As2Sb2Se3Te3 (Cm)

As2Sb2Se3Te3 was derived from Bi2Sb2Se3Te3 (Cm; itself made from BiSbTe3 by substitution) by replacing Bi by As.

Method
The geometry is from PBE+D3(BJ) (VASP, 450 eV cutoff) under symmetry constraints. Single-point runs followed with r2SCAN+rVV10 (VASP). Values from the machine-learned potential SevenNet-0+D3(BJ) follow a separate relaxation.

Computing times, on virtual CPUs of a shared server
Method | k-points | One run
PBE+D3(BJ) (VASP) | 6×4×6 | 3.7 min on 1 CPU
r2SCAN+rVV10 (VASP) | 6×4×6 | 11 min on 1 CPU
SevenNet-0+D3(BJ) | n/a | under 1 s on 1 CPU
One run is the wall time to compute the 10-atom cell from scratch, at fixed geometry with those k-points, plus any analysis of its bands, orbitals and charges, which differs between methods.

Spin-orbit coupling is left out of the properties listed below, though the crystal holds Te.

Structure
The crystal is monoclinic (Cm). Its primitive cell in extended XYZ format, in Å:
10
Lattice="0 4.0321 0 -0.8298 0 6.9289 9.5581 -2.016 -0.0524" pbc="T T T"
Se 3.262 0 2.746
Se 5.711 2.016 4.175
Se 2.813 2.016 6.16
Sb 1.893 2.016 1.391
Sb 1.31 0 4.848
Te 9.429 2.016 -0.051
Te 5.898 0 0.672
Te 9.06 0 3.369
As 7.234 2.016 2.1
As 7.004 0 5.456

Sb has 3 Se at 2.78 to 2.87 and 3 Te at 3.06 to 3.18 Å.

Properties
Band gap (eV): PBE+D3(BJ) gives 0.09, r2SCAN+rVV10 gives 0.19
Formation energy (eV/atom): PBE+D3(BJ) gives −0.112, SevenNet-0+D3(BJ) gives −0.139
Volume per atom (Å³): PBE+D3(BJ) gives 26.69, SevenNet-0+D3(BJ) gives 26.71

The PBE+D3(BJ) gap is so narrow that the bands may be crossed or inverted.

Stability
At 0 K, SevenNet-0+D3(BJ) finds a vibration that is very soft or unstable.